Relaxed structures: CsTcCl6

In CsTcCl6, every Cl atom was replaced by F, Br or I. Each began in the structure of CsTcCl6, and the atoms and the lattice relaxed within its symmetry.

CsTcCl6 (R-3m), relaxed in PBEsol (Quantum ESPRESSO):
{"group": "R-3m", "cell": {"a": 6.587, "c": 18.132}, "sites": [["Cl", "18h", 0.0038, 0.5019, 0.0939], ["Cs", "3a", 0, 0, 0], ["Tc", "3b", 0, 0, 0.5]]}

CsTcCl6 (R-3m), relaxed in LDA (SIESTA):
{"group": "R-3m", "cell": {"a": 6.412, "c": 17.351}, "sites": [["Cl", "18h", 0.0052, 0.5026, 0.9088], ["Cs", "3a", 0, 0, 0], ["Tc", "3b", 0, 0, 0.5]]}

CsTcF6 (R-3m), relaxed in r2SCAN (VASP):
{"group": "R-3m", "cell": {"a": 5.637, "c": 15.631}, "sites": [["Cs", "3a", 0, 0, 0], ["F", "18h", 0.0198, 0.5099, 0.0972], ["Tc", "3b", 0, 0, 0.5]]}

CsTcF6 (R-3m), relaxed in PBEsol (Quantum ESPRESSO):
{"group": "R-3m", "cell": {"a": 5.678, "c": 15.921}, "sites": [["Cs", "3a", 0, 0, 0], ["F", "18h", 0.023, 0.5115, 0.0981], ["Tc", "3b", 0, 0, 0.5]]}

CsTcF6 (R-3m), relaxed in LDA (SIESTA):
{"group": "R-3m", "cell": {"a": 5.352, "c": 14.957}, "sites": [["Cs", "3a", 0, 0, 0], ["F", "18h", 0.0036, 0.5018, 0.0947], ["Tc", "3b", 0, 0, 0.5]]}

CsTcBr6 (R-3m), unstable to distortion according to a learned potential, relaxed in PBEsol (Quantum ESPRESSO):
{"group": "R-3m", "cell": {"a": 6.959, "c": 18.921}, "sites": [["Br", "18h", 0.0007, 0.5003, 0.908], ["Cs", "3a", 0, 0, 0], ["Tc", "3b", 0, 0, 0.5]]}

CsTcBr6 (R-3m), unstable to distortion according to a learned potential, relaxed in LDA (SIESTA):
{"group": "R-3m", "cell": {"a": 6.823, "c": 18.317}, "sites": [["Br", "18h", 0.007, 0.5035, 0.9099], ["Cs", "3a", 0, 0, 0], ["Tc", "3b", 0, 0, 0.5]]}

CsTcI6 (R-3m), unstable to distortion according to a learned potential, relaxed in PBEsol (Quantum ESPRESSO):
{"group": "R-3m", "cell": {"a": 7.541, "c": 20.163}, "sites": [["Cs", "3a", 0, 0, 0], ["I", "18h", 0.0017, 0.5008, 0.9095], ["Tc", "3b", 0, 0, 0.5]]}

CsTcI6 (R-3m), unstable to distortion according to a learned potential, relaxed in LDA (SIESTA):
{"group": "R-3m", "cell": {"a": 7.437, "c": 19.885}, "sites": [["Cs", "3a", 0, 0, 0], ["I", "18h", 0.0059, 0.503, 0.9104], ["Tc", "3b", 0, 0, 0.5]]}

CsTcBr6 (R-3m), held on the lattice of CsTcCl6, relaxed in r2SCAN (VASP):
{"group": "R-3m", "cell": {"a": 6.698, "c": 18.361}, "sites": [["Br", "18h", 0.0098, 0.5049, 0.9099], ["Cs", "3a", 0, 0, 0], ["Tc", "3b", 0, 0, 0.5]]}

CsTcBr6 (R-3m), held on the lattice of CsTcCl6, relaxed in PBEsol (Quantum ESPRESSO):
{"group": "R-3m", "cell": {"a": 6.587, "c": 18.13}, "sites": [["Br", "18h", 0.013, 0.5065, 0.9108], ["Cs", "3a", 0, 0, 0], ["Tc", "3b", 0, 0, 0.5]]}

CsTcBr6 (R-3m), held on the lattice of CsTcCl6, relaxed in LDA (SIESTA):
{"group": "R-3m", "cell": {"a": 6.412, "c": 17.348}, "sites": [["Br", "18h", 0.0191, 0.5096, 0.9127], ["Cs", "3a", 0, 0, 0], ["Tc", "3b", 0, 0, 0.5]]}
